Monoclinic FeMnS3 from first principles

FeMnS3 was derived from CoMnS3 (P21/m) by replacing Co by Fe.

We optimised the atoms and lattice with plane-wave PBEsol in VASP, keeping the symmetry. We then ran the hybrid HSE06 (VASP) and r2SCAN (VASP) on the result. For comparison we relaxed it with the machine-learned potential PET-OMat-S.

Computing times, on virtual CPUs of a shared Intel Xeon server
Method | k-points | One run
PBEsol (VASP) | 6×10×4 | not given
r2SCAN (VASP) | 6×10×4 | not given
HSE06 (VASP) | 3×6×3 | not given
PET-OMat-S | n/a | under 1 s on 1 CPU
PBEsol+DMFT (w2dynamics) | 10×6×4 | 13 min on 8 CPUs
One run is the wall time to compute the 10-atom cell from scratch, at fixed geometry with those k-points, plus any analysis of its bands, orbitals and charges, which differs between methods. DMFT's k-points and times are for primitive cells, which can have fewer atoms, and one run covers its bands and all the iterations of its loop.

The formation energy's elemental references include antiferromagnetic fcc Mn and the S8 molecule. The density of states is a broadened average over interpolated bands, and can be 20% or more from the value at the Fermi level itself. The spins were started parallel, and another order may lie lower.

data_FeMnS3
_symmetry_space_group_name_H-M 'P21/m'
_symmetry_Int_Tables_number 11
_cell_length_a 5.688
_cell_length_b 3.233
_cell_length_c 7.87
_cell_angle_alpha 90
_cell_angle_beta 101.68
_cell_angle_gamma 90
loop_
_atom_site_label
_atom_site_fract_x
_atom_site_fract_y
_atom_site_fract_z
S1 0.4631 0.25 0.6487
S2 0.2541 0.25 0.0073
S3 0.0236 0.25 0.3205
Mn1 0.6314 0.25 0.1611
Fe1 0.1999 0.75 0.4813

Property | Method and value
Formation energy (eV/atom) | PBEsol gives −0.583, PET-OMat-S gives −0.495
Spin moment per atom (μB) | PBEsol gives 0.67, HSE06 gives 1.03, r2SCAN gives 0.83
Volume per atom (Å³) | PBEsol gives 14.17, PET-OMat-S gives 15.42
Bulk modulus (GPa) | PET-OMat-S gives 52
Density of states at E_F (states/eV per atom) | PBEsol gives 0.71, r2SCAN gives 0.49

It has no band gap in PBEsol, and the states at the Fermi level are mainly Fe d and Mn d. Dynamical mean-field theory (PBEsol+DMFT in w2dynamics; U = 6.6 eV and J = 0.82 eV on Fe d; U = 6 eV and J = 0.76 eV on Mn d; a static U of 3 eV on S p) describes the paramagnet at 600 K. Such results depend on U and J, and some true Mott insulators stay metals. The paramagnet is a bad metal, in which d electrons of Mn scatter too strongly to form quasiparticles, so it has no mass enhancement. It has unscreened d moments of up to 2.4 μB.

At 0 K, PET-OMat-S finds no imaginary vibration in a supercell of 80 atoms.